Relaxed structures: Rb2K2BeAs2

Films of Rb2K2BeAs2 with (11-20) faces were cut to different thicknesses. Each has the bulk's composition, and bare surfaces. Indices refer to the conventional cell of the ordered crystal (R-3m). The in-plane lattice was held at the bulk's, and all atoms relaxed.

Rb2K2BeAs2 (R-3m), relaxed in PBEsol:
{"group": "R-3m", "cell": {"a": 5.687, "c": 26.62}, "sites": [["As", "6c", 0, 0, 0.0779], ["Be", "3a", 0, 0, 0], ["K", "6c", 0, 0, 0.374], ["Rb", "6c", 0, 0, 0.2085]]}

Rb2K2BeAs2 (R-3m), relaxed in r2SCAN:
{"group": "R-3m", "cell": {"a": 5.749, "c": 26.863}, "sites": [["As", "6c", 0, 0, 0.0771], ["Be", "3a", 0, 0, 0], ["K", "6c", 0, 0, 0.3735], ["Rb", "6c", 0, 0, 0.2082]]}

The (11-20) surface of Rb2K2BeAs2 (R-3m), 5.7 Å film, relaxed in HSE06:
14
Lattice="9.5581 -0.0158 0 -3.4684 9.3739 0 0 0 15.8436" pbc="T T F"
K 7.81 1.992 6.179
K -1.72 7.366 6.179
Rb 2.774 2.754 6.445
Rb 3.316 6.604 6.445
As 5.774 4.452 7.266
As 0.315 4.907 7.266
Be -1.734 4.687 7.464
Be 0 0 8.379
As 2.05 0.22 8.578
As 4.04 9.138 8.578
Rb 5.05 1.917 9.399
Rb 1.04 7.441 9.399
K 0.014 2.679 9.665
K 6.076 6.679 9.665

The (11-20) surface of Rb2K2BeAs2 (R-3m), 5.7 Å film, relaxed in PBEsol:
14
Lattice="9.4611 -0.0003 0 -3.4182 9.2381 0 0 0 15.8436" pbc="T T F"
K 7.73 2 6.176
K -1.687 7.238 6.176
Rb 2.765 2.711 6.454
Rb 3.278 6.527 6.454
As 5.702 4.413 7.296
As 0.341 4.825 7.296
Be -1.709 4.619 7.532
Be 0 0 8.312
As 2.05 0.206 8.547
As 3.993 9.032 8.547
Rb 4.987 1.908 9.39
Rb 1.055 7.33 9.39
K 0.022 2.619 9.667
K 6.021 6.619 9.667

The (11-20) surface of Rb2K2BeAs2 (R-3m), 5.7 Å film, relaxed in r2SCAN:
14
Lattice="9.5501 -0.0055 0 -3.4554 9.3388 0 0 0 15.8436" pbc="T T F"
K 7.819 2.01 6.161
K -1.724 7.323 6.161
Rb 2.794 2.756 6.451
Rb 3.301 6.578 6.451
As 5.776 4.452 7.284
As 0.318 4.881 7.284
Be -1.728 4.669 7.504
Be 0 0 8.34
As 2.046 0.212 8.559
As 4.049 9.121 8.559
Rb 5.028 1.908 9.392
Rb 1.066 7.425 9.392
K 0.003 2.654 9.682
K 6.091 6.68 9.682

The (11-20) surface of Rb2K2BeAs2 (R-3m), 8.5 Å film, relaxed in HSE06:
21
Lattice="9.5581 -0.0158 0 -3.4684 9.3739 0 0 0 18.6871" pbc="T T F"
Rb 2.716 2.769 6.267
Rb 3.374 6.589 6.267
As 5.802 4.184 6.538
Be -1.734 4.687 6.452
As 0.288 5.174 6.538
K 7.843 1.595 6.597
K -1.754 7.763 6.597
Be 0 0 9.344
As 2.008 0.534 9.344
Rb 5.131 2.092 9.344
K 0.016 3.463 9.344
K 6.074 5.895 9.344
Rb 0.959 7.266 9.344
As 4.081 8.824 9.344
K 7.843 1.595 12.09
As 5.802 4.184 12.149
As 0.288 5.174 12.149
K -1.754 7.763 12.09
Be -1.734 4.687 12.235
Rb 2.716 2.769 12.42
Rb 3.374 6.589 12.42

The (11-20) surface of Rb2K2BeAs2 (R-3m), 8.5 Å film, relaxed in PBEsol:
21
Lattice="9.4611 -0.0003 0 -3.4182 9.2381 0 0 0 18.6871" pbc="T T F"
Rb 2.679 2.73 6.339
Rb 3.364 6.507 6.339
Be -1.709 4.619 6.503
K 7.761 1.557 6.619
As 5.735 4.106 6.585
As 0.308 5.132 6.585
K -1.718 7.681 6.619
Be 0 0 9.344
As 2.003 0.557 9.344
Rb 5.09 2.061 9.344
K -0.011 3.419 9.344
K 6.054 5.818 9.344
Rb 0.953 7.176 9.344
As 4.04 8.681 9.344
K 7.761 1.557 12.068
As 5.735 4.106 12.102
As 0.308 5.132 12.102
K -1.718 7.681 12.068
Be -1.709 4.619 12.185
Rb 2.679 2.73 12.348
Rb 3.364 6.507 12.348

The (11-20) surface of Rb2K2BeAs2 (R-3m), 8.5 Å film, relaxed in r2SCAN:
21
Lattice="9.5501 -0.0055 0 -3.4554 9.3388 0 0 0 18.6871" pbc="T T F"
Rb 2.717 2.761 6.308
Rb 3.378 6.572 6.308
Be -1.728 4.669 6.469
K 7.849 1.579 6.59
As 5.808 4.161 6.561
As 0.287 5.172 6.561
K -1.754 7.754 6.59
Be 0 0 9.344
As 2.002 0.547 9.344
Rb 5.129 2.081 9.344
K -0.034 3.442 9.344
K 6.129 5.891 9.344
Rb 0.966 7.252 9.344
As 4.093 8.787 9.344
K 7.849 1.579 12.097
As 5.808 4.161 12.126
As 0.287 5.172 12.126
K -1.754 7.754 12.097
Be -1.728 4.669 12.218
Rb 2.717 2.761 12.38
Rb 3.378 6.572 12.38

The (11-20) surface of Rb2K2BeAs2 (R-3m), 11.4 Å film, relaxed in HSE06:
28
Lattice="9.5581 -0.0158 0 -3.4684 9.3739 0 0 0 21.5307" pbc="T T F"
Rb 2.706 2.784 6.324
Rb 3.383 6.574 6.324
K 7.918 1.624 6.486
K -1.828 7.734 6.486
Be -1.734 4.687 6.646
As 5.811 4.173 6.696
As 0.279 5.185 6.696
Be 0 0 9.083
As 1.985 0.61 9.07
As 4.105 8.748 9.07
Rb 5.202 2.012 9.359
Rb 0.888 7.346 9.359
K -0.045 3.465 9.473
K 6.135 5.893 9.473
K 7.869 1.206 12.057
K -1.779 8.152 12.057
Rb 2.622 2.659 12.172
Rb 3.468 6.699 12.172
Be -1.734 4.687 12.448
As 5.839 4.061 12.461
As 0.25 5.297 12.461
As 2.013 0.498 14.834
As 4.077 8.86 14.834
Be 0 0 14.885
K -0.094 3.047 15.044
K 6.184 6.311 15.044
Rb 5.118 1.887 15.207
Rb 0.972 7.471 15.207

The (11-20) surface of Rb2K2BeAs2 (R-3m), 11.4 Å film, relaxed in PBEsol:
28
Lattice="9.4611 -0.0003 0 -3.4182 9.2381 0 0 0 21.5307" pbc="T T F"
Rb 2.679 2.746 6.394
Rb 3.364 6.492 6.394
K 7.83 1.594 6.534
K -1.787 7.644 6.534
Be -1.709 4.619 6.717
As 5.741 4.107 6.759
As 0.302 5.131 6.759
Be 0 0 9.105
As 1.983 0.618 9.097
As 4.06 8.62 9.097
Rb 5.153 1.99 9.394
Rb 0.89 7.248 9.394
K -0.053 3.417 9.494
K 6.096 5.821 9.494
K 7.805 1.202 12.037
K -1.762 8.036 12.037
Rb 2.599 2.629 12.136
Rb 3.444 6.609 12.136
As 5.769 4.001 12.434
Be -1.709 4.619 12.426
As 0.274 5.237 12.434
Be 0 0 14.814
As 2.011 0.512 14.772
As 4.032 8.726 14.772
K -0.078 3.025 14.997
K 6.12 6.213 14.997
Rb 5.073 1.873 15.136
Rb 0.97 7.365 15.136

The (11-20) surface of Rb2K2BeAs2 (R-3m), 11.4 Å film, relaxed in r2SCAN:
28
Lattice="9.5501 -0.0055 0 -3.4554 9.3388 0 0 0 21.5307" pbc="T T F"
Rb 2.715 2.78 6.346
Rb 3.38 6.553 6.346
K 7.922 1.614 6.492
K -1.827 7.719 6.492
As 5.814 4.156 6.723
Be -1.728 4.669 6.671
As 0.28 5.177 6.723
Be 0 0 9.092
As 1.98 0.615 9.083
As 4.115 8.718 9.083
Rb 5.194 2.005 9.384
Rb 0.901 7.328 9.384
K -0.069 3.446 9.484
K 6.163 5.887 9.484
K 7.891 1.218 12.046
K -1.796 8.116 12.046
Rb 2.628 2.659 12.147
Rb 3.466 6.674 12.147
As 5.843 4.049 12.448
Be -1.728 4.669 12.439
As 0.252 5.285 12.448
As 2.008 0.507 14.808
As 4.087 8.826 14.808
Be 0 0 14.86
K -0.099 3.05 15.038
K 6.194 6.284 15.038
Rb 5.108 1.884 15.184
Rb 0.987 7.449 15.184

The (11-20) surface of Rb2K2BeAs2 (R-3m), 14.2 Å film, relaxed in HSE06:
35
Lattice="9.5581 -0.0158 0 -3.4684 9.3739 0 0 0 24.3743" pbc="T T F"
Rb 2.698 2.788 6.3
Rb 3.391 6.57 6.3
K 7.889 1.596 6.482
Be -1.734 4.687 6.507
K -1.799 7.762 6.482
As 5.814 4.16 6.591
As 0.276 5.198 6.591
Be 0 0 9.166
As 1.981 0.618 9.154
As 4.108 8.74 9.154
Rb 5.203 2.016 9.298
Rb 0.887 7.342 9.298
K -0.103 3.459 9.371
K 6.193 5.899 9.371
K 7.855 1.16 12.187
Rb 2.573 2.692 12.187
As 5.865 3.979 12.187
Be -1.734 4.687 12.187
As 0.225 5.379 12.187
Rb 3.516 6.666 12.187
K -1.766 8.198 12.187
K -0.103 3.459 15.003
K 6.193 5.899 15.003
Rb 5.203 2.016 15.077
Rb 0.887 7.342 15.077
Be 0 0 15.208
As 1.981 0.618 15.22
As 4.108 8.74 15.22
As 5.814 4.16 17.783
As 0.276 5.198 17.783
K 7.889 1.596 17.892
Be -1.734 4.687 17.867
K -1.799 7.762 17.892
Rb 2.698 2.788 18.074
Rb 3.391 6.57 18.074

The (11-20) surface of Rb2K2BeAs2 (R-3m), 14.2 Å film, relaxed in PBEsol:
35
Lattice="9.4611 -0.0003 0 -3.4182 9.2381 0 0 0 24.3743" pbc="T T F"
Rb 2.668 2.749 6.397
Rb 3.375 6.488 6.397
K 7.8 1.562 6.551
Be -1.709 4.619 6.596
K -1.757 7.676 6.551
As 5.744 4.091 6.676
As 0.299 5.147 6.676
Be 0 0 9.209
As 1.979 0.627 9.2
As 4.064 8.611 9.2
Rb 5.152 1.99 9.349
Rb 0.891 7.247 9.349
K -0.111 3.409 9.412
K 6.154 5.828 9.412
K 7.789 1.151 12.187
Rb 2.551 2.663 12.187
As 5.795 3.921 12.187
Be -1.709 4.619 12.187
As 0.248 5.317 12.187
Rb 3.492 6.575 12.187
K -1.746 8.087 12.187
Rb 5.152 1.99 15.026
K -0.111 3.409 14.962
K 6.154 5.828 14.962
Rb 0.891 7.247 15.026
Be 0 0 15.166
As 1.979 0.627 15.174
As 4.064 8.611 15.174
As 5.744 4.091 17.698
As 0.299 5.147 17.698
K 7.8 1.562 17.823
Be -1.709 4.619 17.778
K -1.757 7.676 17.823
Rb 2.668 2.749 17.978
Rb 3.375 6.488 17.978

The (11-20) surface of Rb2K2BeAs2 (R-3m), 14.2 Å film, relaxed in r2SCAN:
35
Lattice="9.5501 -0.0055 0 -3.4554 9.3388 0 0 0 24.3743" pbc="T T F"
Rb 2.706 2.78 6.33
Rb 3.389 6.553 6.33
K 7.894 1.586 6.493
Be -1.728 4.669 6.533
K -1.8 7.747 6.493
As 5.817 4.146 6.621
As 0.278 5.187 6.621
Be 0 0 9.179
As 1.977 0.621 9.169
As 4.118 8.713 9.169
Rb 5.19 2.008 9.315
Rb 0.904 7.325 9.315
K -0.126 3.436 9.385
K 6.221 5.897 9.385
K 7.869 1.164 12.187
Rb 2.581 2.689 12.187
As 5.868 3.969 12.187
Be -1.728 4.669 12.187
As 0.226 5.364 12.187
Rb 3.513 6.644 12.187
K -1.775 8.17 12.187
K -0.126 3.436 14.99
K 6.221 5.897 14.99
Rb 5.19 2.008 15.059
Rb 0.904 7.325 15.059
Be 0 0 15.195
As 1.977 0.621 15.205
As 4.118 8.713 15.205
As 5.817 4.146 17.754
Be -1.728 4.669 17.842
As 0.278 5.187 17.754
K 7.894 1.586 17.881
K -1.8 7.747 17.881
Rb 2.706 2.78 18.045
Rb 3.389 6.553 18.045
